Relaxed structures: MgLaZnIn

In MgLaZnIn, one Zn atom in 8 was replaced by Ga or Hg. All runs used one cell of 32 atoms, in which the atoms and the lattice relaxed.

Ga substituting for Zn in MgLaZnIn (F-43m), 1 in 8, relaxed in r2SCAN (doubtful: the k-mesh, or the interpolation on it, may be too coarse):
{"group": "F-43m", "cell": {"a": 14.657}, "sites": [["Ga", "4d", 0.25, 0.25, 0.75], ["In", "4a", 0, 0, 0], ["In", "4b", 0, 0, 0.5], ["In", "24g", 0.0011, 0.25, 0.25], ["La", "16e", 0.1247, 0.1247, 0.1247], ["La", "16e", 0.1252, 0.1252, 0.6252], ["Mg", "16e", 0.1248, 0.1248, 0.8752], ["Mg", "16e", 0.1251, 0.1251, 0.3749], ["Zn", "4c", 0.25, 0.25, 0.25], ["Zn", "24f", 0, 0, 0.25]]}

Ga substituting for Zn in MgLaZnIn (F-43m), 1 in 8, relaxed in PBEsol (doubtful: the k-mesh, or the interpolation on it, may be too coarse):
{"group": "F-43m", "cell": {"a": 14.486}, "sites": [["Ga", "4d", 0.25, 0.25, 0.75], ["In", "4a", 0, 0, 0], ["In", "4b", 0, 0, 0.5], ["In", "24g", 0.0009, 0.25, 0.25], ["La", "16e", 0.1248, 0.1248, 0.1248], ["La", "16e", 0.1253, 0.1253, 0.6253], ["Mg", "16e", 0.1246, 0.1246, 0.8754], ["Mg", "16e", 0.125, 0.125, 0.375], ["Zn", "4c", 0.25, 0.25, 0.25], ["Zn", "24f", 0, 0, 0.25]]}

Ga substituting for Zn in MgLaZnIn (F-43m), 1 in 8, relaxed in r2SCAN+D3(BJ)+SOC:
{"group": "F-43m", "cell": {"a": 14.548}, "sites": [["Ga", "4d", 0.25, 0.25, 0.75], ["In", "4a", 0, 0, 0], ["In", "4b", 0, 0, 0.5], ["In", "24g", 0.0011, 0.25, 0.25], ["La", "16e", 0.1247, 0.1247, 0.1247], ["La", "16e", 0.1253, 0.1253, 0.6253], ["Mg", "16e", 0.1248, 0.1248, 0.8752], ["Mg", "16e", 0.125, 0.125, 0.375], ["Zn", "4c", 0.25, 0.25, 0.25], ["Zn", "24f", 0, 0, 0.25]]}

Hg substituting for Zn in MgLaZnIn (F-43m), 1 in 8, relaxed in r2SCAN (doubtful: the k-mesh, or the interpolation on it, may be too coarse):
{"group": "F-43m", "cell": {"a": 14.681}, "sites": [["Hg", "4d", 0.25, 0.25, 0.75], ["In", "4a", 0, 0, 0], ["In", "4b", 0, 0, 0.5], ["In", "24g", 0.0006, 0.25, 0.25], ["La", "16e", 0.123, 0.123, 0.623], ["La", "16e", 0.1243, 0.1243, 0.1243], ["Mg", "16e", 0.1241, 0.1241, 0.8759], ["Mg", "16e", 0.1256, 0.1256, 0.3744], ["Zn", "4c", 0.25, 0.25, 0.25], ["Zn", "24f", 0, 0, 0.2496]]}

Hg substituting for Zn in MgLaZnIn (F-43m), 1 in 8, relaxed in PBEsol (doubtful: the k-mesh, or the interpolation on it, may be too coarse):
{"group": "F-43m", "cell": {"a": 14.511}, "sites": [["Hg", "4d", 0.25, 0.25, 0.75], ["In", "4a", 0, 0, 0], ["In", "4b", 0, 0, 0.5], ["In", "24g", 0.0004, 0.25, 0.25], ["La", "16e", 0.1228, 0.1228, 0.6228], ["La", "16e", 0.1243, 0.1243, 0.1243], ["Mg", "16e", 0.1242, 0.1242, 0.8758], ["Mg", "16e", 0.1255, 0.1255, 0.3745], ["Zn", "4c", 0.25, 0.25, 0.25], ["Zn", "24f", 0, 0, 0.2496]]}

Hg substituting for Zn in MgLaZnIn (F-43m), 1 in 8, relaxed in r2SCAN+D3(BJ)+SOC:
{"group": "F-43m", "cell": {"a": 14.568}, "sites": [["Hg", "4d", 0.25, 0.25, 0.75], ["In", "4a", 0, 0, 0], ["In", "4b", 0, 0, 0.5], ["In", "24g", 0.0008, 0.25, 0.25], ["La", "16e", 0.1236, 0.1236, 0.6236], ["La", "16e", 0.1249, 0.1249, 0.1249], ["Mg", "16e", 0.1243, 0.1243, 0.8757], ["Mg", "16e", 0.1254, 0.1254, 0.3746], ["Zn", "4c", 0.25, 0.25, 0.25], ["Zn", "24f", 0, 0, 0.2494]]}

Hg substituting for Zn in MgLaZnIn (F-43m), 1 in 8, relaxed in HSE06:
{"group": "F-43m", "cell": {"a": 14.724}, "sites": [["Hg", "4d", 0.25, 0.25, 0.75], ["In", "4a", 0, 0, 0], ["In", "4b", 0, 0, 0.5], ["In", "24g", 0.0007, 0.25, 0.25], ["La", "16e", 0.1235, 0.1235, 0.6235], ["La", "16e", 0.1249, 0.1249, 0.1249], ["Mg", "16e", 0.1243, 0.1243, 0.8757], ["Mg", "16e", 0.1255, 0.1255, 0.3745], ["Zn", "4c", 0.25, 0.25, 0.25], ["Zn", "24f", 0, 0, 0.2493]]}
